Relaxed structures: AuCu3Al2

One point defect at a time was put into AuCu3Al2: Al vacancy; Al-on-Cu antisite (next to 6 Al, 2 Au and 4 Cu). The perfect cell has 48 atoms. Its lattice was held, and the atoms relaxed.

AuCu3Al2 (C2/c), relaxed in r2SCAN:
{"group": "C2/c", "cell": {"a": 5.286, "b": 5.286, "c": 11.822, "beta": 102.92}, "sites": [["Al", "8f", 0.1689, 0.125, 0.0878], ["Au", "4e", 0, 0.125, 0.75], ["Cu", "4e", 0, 0.3751, 0.25], ["Cu", "8f", 0.1616, 0.3749, 0.5735]]}

AuCu3Al2 (C2/c), relaxed in PBEsol:
{"group": "C2/c", "cell": {"a": 5.267, "b": 5.267, "c": 11.797, "beta": 102.9}, "sites": [["Al", "8f", 0.169, 0.125, 0.0882], ["Au", "4e", 0, 0.125, 0.75], ["Cu", "4e", 0, 0.3751, 0.25], ["Cu", "8f", 0.1618, 0.3749, 0.5738]]}

A neutral Al vacancy in AuCu3Al2 (C2/c), 48-atom cell, relaxed in r2SCAN:
47
Lattice="-7.4758 0 0 0 7.4758 0 1.869 1.869 -11.5226" pbc="T T T"
Au -5.607 1.868 -11.48
Au -1.87 1.867 -11.506
Cu -3.735 3.747 -11.508
Cu -0.001 7.466 -11.514
Al -5.616 3.76 -9.658
Al -1.86 3.755 -9.66
Al -5.605 7.454 -9.654
Al -1.873 7.46 -9.656
Cu -3.735 1.875 -9.467
Cu -0.002 1.877 -9.473
Cu -3.737 5.601 -9.505
Cu -0.001 5.601 -9.508
Cu -3.739 3.748 -7.797
Cu 0.001 3.747 -7.763
Cu -3.74 7.466 -7.807
Cu 0.002 7.466 -7.805
Al -5.631 1.884 -7.611
Al -1.845 1.884 -7.611
Al -5.626 5.592 -7.602
Al -1.848 5.591 -7.606
Cu -3.739 1.875 -5.787
Cu -3.737 5.601 -5.774
Au -5.615 7.478 -5.777
Au -1.859 7.478 -5.781
Cu 0 1.905 -5.661
Au -5.636 3.736 -5.709
Au -1.839 3.736 -5.71
Cu -0.001 5.574 -5.67
Al -3.738 3.736 -3.911
Al -3.736 7.477 -3.907
Al 0 7.473 -3.895
Cu -5.603 1.852 -3.736
Cu -1.873 1.852 -3.739
Cu -5.602 5.625 -3.731
Cu -1.875 5.625 -3.737
Cu -0.001 1.802 -2.028
Cu -3.736 1.874 -2.032
Al -5.69 3.735 -1.977
Al -1.787 3.742 -1.978
Cu -3.737 5.6 -2.028
Cu -0.001 5.674 -2.029
Al -5.6 7.48 -1.854
Al -1.877 7.474 -1.856
Au -3.738 3.738 -0.064
Au 0.001 3.739 -0.075
Cu -1.871 1.877 0
Cu -5.605 5.596 -0.013

A neutral Al vacancy in AuCu3Al2 (C2/c), 48-atom cell, relaxed in PBEsol:
47
Lattice="-7.4482 0 0 0 7.4482 0 1.8621 1.8621 -11.4989" pbc="T T T"
Au -5.586 1.861 -11.457
Au -1.863 1.86 -11.482
Cu -3.721 3.734 -11.495
Cu -0.001 7.437 -11.496
Al -5.592 3.744 -9.642
Al -1.856 3.742 -9.647
Al -5.583 7.429 -9.637
Al -1.867 7.43 -9.643
Cu -3.72 1.868 -9.453
Cu -0.003 1.869 -9.458
Cu -3.722 5.58 -9.489
Cu -0.002 5.581 -9.492
Cu -3.725 3.734 -7.772
Cu -3.726 7.439 -7.786
Cu 0.002 7.438 -7.783
Cu 0 3.733 -7.746
Al -5.612 1.878 -7.586
Al -1.837 1.878 -7.589
Al -5.607 5.57 -7.58
Al -1.84 5.569 -7.582
Cu -3.725 1.871 -5.773
Cu -3.724 5.578 -5.763
Au -5.595 7.45 -5.765
Au -1.853 7.451 -5.77
Au -5.62 3.723 -5.695
Au -1.828 3.722 -5.697
Cu 0 1.898 -5.628
Cu -0.001 5.553 -5.641
Al -3.724 3.723 -3.907
Al -3.722 7.449 -3.903
Al -0.001 7.446 -3.887
Cu -5.585 1.845 -3.733
Cu -1.864 1.846 -3.735
Cu -5.584 5.604 -3.73
Cu -1.865 5.604 -3.734
Cu -0.001 1.793 -2.018
Cu -3.722 1.869 -2.025
Al -5.682 3.722 -1.983
Al -1.767 3.728 -1.983
Cu -3.723 5.577 -2.023
Cu -0.001 5.655 -2.018
Al -1.873 7.446 -1.849
Al -5.577 7.451 -1.848
Au -3.724 3.724 -0.069
Au 0.001 3.725 -0.065
Cu -1.864 1.872 -0.004
Cu -5.584 5.574 -0.02

A neutral Al-on-Cu antisite (next to 6 Al, 2 Au and 4 Cu) in AuCu3Al2 (C2/c), 48-atom cell, relaxed in r2SCAN:
48
Lattice="-7.4758 0 0 0 7.4758 0 1.869 1.869 -11.5226" pbc="T T T"
Cu 0 3.739 -11.495
Cu -3.738 7.475 -11.511
Al -5.536 3.738 -9.679
Al -1.939 3.738 -9.681
Al -5.649 7.475 -9.674
Al -1.827 7.475 -9.675
Cu -3.738 1.85 -9.517
Cu -3.739 5.625 -9.518
Cu -0.001 1.925 -9.43
Cu -0.001 5.551 -9.43
Cu -3.737 3.738 -7.811
Cu -3.737 7.475 -7.819
Cu 0 7.475 -7.796
Al 0 3.738 -7.687
Al -5.523 1.818 -7.641
Al -1.954 1.817 -7.643
Al -5.522 5.659 -7.639
Al -1.954 5.659 -7.64
Cu 0.001 1.854 -5.761
Au -5.606 3.739 -5.787
Au -1.87 3.738 -5.787
Cu 0 5.621 -5.757
Au -1.868 7.477 -5.75
Cu -3.738 1.873 -5.715
Cu -3.738 5.603 -5.713
Au -5.608 7.476 -5.75
Al -3.738 3.738 -3.873
Al 0 3.738 -3.888
Al -3.738 7.475 -3.878
Al 0 7.477 -3.875
Cu -5.61 1.878 -3.728
Cu -1.866 1.878 -3.729
Cu -5.61 5.597 -3.728
Cu -1.866 5.597 -3.727
Cu -3.742 1.867 -2.038
Cu 0.004 1.867 -2.038
Cu -3.736 5.61 -2.037
Cu -0.002 5.609 -2.038
Al -5.608 3.748 -1.876
Al -1.867 3.725 -1.877
Al -5.606 7.465 -1.874
Al -1.869 7.489 -1.875
Cu -5.607 1.87 -0.061
Au -3.729 3.739 -0.004
Au -0.009 3.738 -0.004
Cu -1.869 5.606 -0.044
Au -3.729 7.475 -0.001
Au -0.008 7.474 -0.001

A neutral Al-on-Cu antisite (next to 6 Al, 2 Au and 4 Cu) in AuCu3Al2 (C2/c), 48-atom cell, relaxed in PBEsol:
48
Lattice="-7.4482 0 0 0 7.4482 0 1.8621 1.8621 -11.4989" pbc="T T T"
Cu 0 3.725 -11.466
Cu -3.724 7.447 -11.486
Al -5.511 3.724 -9.665
Al -1.936 3.724 -9.666
Al -5.63 7.448 -9.659
Al -1.819 7.448 -9.66
Cu -3.724 1.841 -9.501
Cu -3.725 5.608 -9.503
Cu -0.001 1.917 -9.416
Cu -0.001 5.532 -9.417
Cu -3.723 3.724 -7.792
Cu -3.723 7.447 -7.797
Cu 0 7.447 -7.774
Al 0 3.724 -7.671
Al -5.5 1.808 -7.621
Al -1.949 1.808 -7.623
Al -5.499 5.641 -7.62
Al -1.949 5.64 -7.62
Au -5.583 3.725 -5.777
Au -1.865 3.724 -5.777
Cu 0.001 1.847 -5.744
Cu -3.724 1.866 -5.699
Cu -3.724 5.583 -5.697
Cu 0 5.601 -5.741
Au -5.587 7.448 -5.737
Au -1.861 7.449 -5.737
Al -3.724 3.725 -3.868
Al 0 3.725 -3.885
Al -3.724 7.448 -3.872
Al 0 7.449 -3.869
Cu -5.589 1.872 -3.726
Cu -1.859 1.872 -3.724
Cu -5.589 5.576 -3.725
Cu -1.859 5.576 -3.724
Cu -3.729 1.86 -2.029
Cu 0.004 1.86 -2.029
Cu -3.722 5.59 -2.029
Cu -0.003 5.589 -2.03
Al -5.588 3.737 -1.87
Al -1.86 3.709 -1.87
Al -5.586 7.435 -1.866
Al -1.862 7.463 -1.866
Cu -5.587 1.863 -0.067
Au -3.716 3.725 -0.005
Au -0.009 3.725 -0.005
Cu -1.862 5.585 -0.048
Au -3.715 7.447 -0.001
Au -0.008 7.446 -0.001
